Trigonal Ta3Ru3Cu4 from first principles

This crystal was derived from Ti3Co3Cu4 (P3m1; itself made from Ti by substitution) by replacing Ti by Ta, then replacing Co by Ru.

We optimised the atoms and lattice with plane-wave r2SCAN in VASP, keeping the symmetry. For comparison we relaxed it with the machine-learned potential MACE-MPA-0.

Computing times, on virtual CPUs of a shared Intel Xeon server
Method | k-points | One run
r2SCAN (VASP) | 13×13×2 | not given
r2SCAN (GPAW) | 13×13×2 | 14 min on 8 CPUs
r2SCAN-L (VASP) | 13×13×2 | not given
MACE-MPA-0 | n/a | under 1 s on 1 CPU
One run is the wall time to compute the 10-atom cell from scratch, at fixed geometry with those k-points, plus any analysis of its bands, orbitals and charges, which differs between methods.

The density of states is a broadened average over interpolated bands, and can be 20% or more from the value at the Fermi level itself.

data_Ta3Ru3Cu4
_symmetry_space_group_name_H-M 'P3m1'
_symmetry_Int_Tables_number 156
_cell_length_a 2.736
_cell_length_b 2.736
_cell_length_c 22.279
_cell_angle_alpha 90
_cell_angle_beta 90
_cell_angle_gamma 120
loop_
_atom_site_label
_atom_site_fract_x
_atom_site_fract_y
_atom_site_fract_z
Ta1 0.3333 0.6667 0.0489
Ta2 0.3333 0.6667 0.4465
Ta3 0.3333 0.6667 0.6536
Ru1 0.6667 0.3333 0.1554
Ru2 0.3333 0.6667 0.2477
Ru3 0.3333 0.6667 0.8512
Cu1 0.6667 0.3333 0.3443
Cu2 0.6667 0.3333 0.55
Cu3 0.6667 0.3333 0.7557
Cu4 0.6667 0.3333 0.9466

Formation energy (eV/atom): r2SCAN gives 0.274, MACE-MPA-0 gives 0.246
Volume per atom (Å³): r2SCAN gives 14.44, MACE-MPA-0 gives 14.56
Bulk modulus (GPa): MACE-MPA-0 gives 169
Density of states at E_F (states/eV per atom): r2SCAN gives 0.90

It has no band gap in r2SCAN, and the states at the Fermi level are mainly Ru d and Ta d.

At 0 K, MACE-MPA-0 finds no imaginary vibration at the zone centre. In r2SCAN it is unstable against its elements.